Crystal record: NbRu2Mo (P4mm)

NbRu2Mo was modelled from NbW2Mo (P4mm; itself made from W by substitution) by replacing W by Ru.

The geometry is from PBEsol (VASP, 450 eV cutoff) under symmetry constraints. Values from the machine-learned potential PET-OMat-S follow a separate relaxation.

Computing times, on virtual CPUs of a shared server
Method | k-points | One run
PBEsol (VASP) | 13×13×6 | 67 s on 1 CPU
r2SCAN (VASP) | 13×13×6 | 2.5 min on 1 CPU
PET-OMat-S | n/a | under 1 s on 1 CPU
One run is the wall time to compute the 4-atom cell from scratch, at fixed geometry with those k-points, plus any analysis of its bands, orbitals and charges, which differs between methods.

The plasma energy is the unscreened one, from the bands' slopes on the Fermi surface, which was sampled on a fine grid of its own, and not on the k-mesh. It is not the plasmon's energy, which is shifted by transitions between bands. Among metals that have been measured, Drude fits to optical data mostly come within 10% of such values for simple and noble metals. They are up to about 40% lower for transition metals and their compounds, and lower still for strongly correlated ones. The mean over directions is a root mean square, and can be far from the value in any one direction: here the values in the basal plane and along c differ by a factor of up to 1.8. The product ρλ of resistivity and mean free path follows from the Fermi surface alone, which was sampled on a fine grid of its own, and not on the k-mesh. It assumes one mean free path λ for all electrons, and gives neither ρ nor λ by itself. The smaller it is, the less resistivity a thin film's or wire's surfaces add. As a guide to real films it is rough: among metals that have been measured, fits to resistivity against thickness match it for some, and are larger for most, at times tenfold. The mean over directions is a harmonic one, and can be far from the value in any one direction: here the values in the basal plane and along c differ by a factor of up to 3.2.

The crystal is tetragonal (P4mm). Its primitive cell in POSCAR format:
NbRu2Mo
1.0
3.1582 0 0
0 3.1582 0
0 0 6.0918
Nb Mo Ru
1 1 2
Direct
0.5 0.5 0.7636
0 0 0.479
0 0 0.9802
0.5 0.5 0.2773

Property | PBEsol | PET-OMat-S
Formation energy (eV/atom) | 0.073 | 0.055
Volume per atom (Å³) | 15.19 | 15.77
Drude plasma energy (mean over directions), in eV | 4.96 | n/a
Resistivity times mean free path, ρλ (mean over directions), in 10⁻¹⁶ Ω m² | 7.95 | n/a

It has no band gap in PBEsol, and the states at the Fermi level are mainly Ru d.

At 0 K, PBEsol finds no imaginary vibration at the zone centre, though PET-OMat-S finds it unstable, with imaginary vibration in a supercell of 16 atoms (down to 38i cm⁻¹). In PBEsol it is unstable against its elements.